In2AlGaAs2Bi2 (Pmm2)

In2AlGaAs2Bi2 was derived from InAlAsSb (Pmm2; itself made from AlSb by substitution) by replacing Sb by Bi, then making a 1 + 1 superlattice of Al and Ga (001) planes (on the ordered crystal's own axes).

We optimised the atoms and lattice with plane-wave PBEsol in GPAW, keeping the symmetry. For comparison we relaxed it with the machine-learned potential PET-MAD-S 1.6.

Computing times, on virtual CPUs of a shared server
Method | k-points | One run
PBEsol (GPAW) | 6×6×2 | 2.8 min on 2 CPUs
r2SCAN (VASP) | 6×6×2 | not given
PET-MAD-S 1.6 | n/a | under 1 s on 1 CPU
One run is the wall time to compute the 8-atom cell from scratch, at fixed geometry with those k-points, plus any analysis of its bands, orbitals and charges, which differs between methods.

A review of the runs doubts the band gap from r2SCAN (VASP), as the k-points may have missed a band edge, or a crossing of bands.

The crystal is orthorhombic (Pmm2). Its primitive cell in JSON:
{"lattice_angstrom": [[4.3343, 0.0, 0.0], [0.0, 4.4133, 0.0], [0.0, 0.0, 12.4454]], "species": ["Ga", "Al", "As", "As", "In", "In", "Bi", "Bi"], "fractional": [[0.0, 0.0, 0.0106], [0.0, 0.0, 0.5117], [0.5, 0.0, 0.1177], [0.5, 0.0, 0.6166], [0.5, 0.5, 0.237], [0.5, 0.5, 0.7366], [0.0, 0.5, 0.385], [0.0, 0.5, 0.8848]]}

At 0 K, PET-MAD-S 1.6 finds no imaginary vibration in a supercell of 32 atoms.

Property | Method and value
Formation energy (eV/atom) | PBEsol gives −0.057, PET-MAD-S 1.6 gives −0.190
Volume per atom (Å³) | PBEsol gives 29.76, PET-MAD-S 1.6 gives 30.09
Bulk modulus (GPa) | PET-MAD-S 1.6 gives 48

It has no band gap in PBEsol.